Relaxed structures: Ba3HfNb2O9

One point defect at a time was put into Ba3HfNb2O9: O vacancy (site 4 of 4); Ba vacancy (site 2 of 2). The perfect cell has 30 atoms. Its lattice was held, and the atoms relaxed.

A neutral O vacancy (site 4 of 4) in Ba3HfNb2O9 (P4/mmm), 30-atom cell, relaxed in r2SCAN (VASP):
{"group": "I4/mmm", "cell": {"a": 5.82, "c": 24.795}, "sites": [["Ba", "4c", 0, 0.5, 0], ["Ba", "8g", 0, 0.5, 0.1659], ["Hf", "4e", 0, 0, 0.2495], ["Nb", "4e", 0, 0, 0.0821], ["Nb", "4e", 0, 0, 0.417], ["O", "2a", 0, 0, 0], ["O", "4e", 0, 0, 0.1656], ["O", "4e", 0, 0, 0.3341], ["O", "8f", 0.25, 0.25, 0.25], ["O", "16m", 0.249, 0.249, 0.4177]]}

A neutral O vacancy (site 4 of 4) in Ba3HfNb2O9 (P4/mmm), 30-atom cell, relaxed in PBEsol (VASP):
{"group": "I4/mmm", "cell": {"a": 5.786, "c": 24.637}, "sites": [["Ba", "4c", 0, 0.5, 0], ["Ba", "8g", 0, 0.5, 0.1657], ["Hf", "4e", 0, 0, 0.2495], ["Nb", "4e", 0, 0, 0.082], ["Nb", "4e", 0, 0, 0.4169], ["O", "2a", 0, 0, 0], ["O", "4e", 0, 0, 0.1654], ["O", "4e", 0, 0, 0.3346], ["O", "8f", 0.25, 0.25, 0.25], ["O", "16m", 0.249, 0.249, 0.4178]]}

A neutral Ba vacancy (site 2 of 2) in Ba3HfNb2O9 (P4/mmm), 30-atom cell, relaxed in r2SCAN (VASP):
{"group": "I4/mmm", "cell": {"a": 5.82, "c": 24.795}, "sites": [["Ba", "2b", 0, 0, 0.5], ["Ba", "4e", 0, 0, 0.1625], ["Ba", "4e", 0, 0, 0.3345], ["Hf", "4d", 0, 0.5, 0.25], ["Nb", "8g", 0, 0.5, 0.0802], ["O", "4c", 0, 0.5, 0], ["O", "8f", 0.25, 0.25, 0.25], ["O", "8g", 0, 0.5, 0.1642], ["O", "16m", 0.2455, 0.2455, 0.4166]]}

A neutral Ba vacancy (site 2 of 2) in Ba3HfNb2O9 (P4/mmm), 30-atom cell, relaxed in PBEsol (VASP):
{"group": "I4/mmm", "cell": {"a": 5.786, "c": 24.637}, "sites": [["Ba", "2b", 0, 0, 0.5], ["Ba", "4e", 0, 0, 0.1625], ["Ba", "4e", 0, 0, 0.3346], ["Hf", "4d", 0, 0.5, 0.25], ["Nb", "8g", 0, 0.5, 0.0804], ["O", "4c", 0, 0.5, 0], ["O", "8f", 0.25, 0.25, 0.25], ["O", "8g", 0, 0.5, 0.1641], ["O", "16m", 0.2455, 0.2455, 0.4165]]}
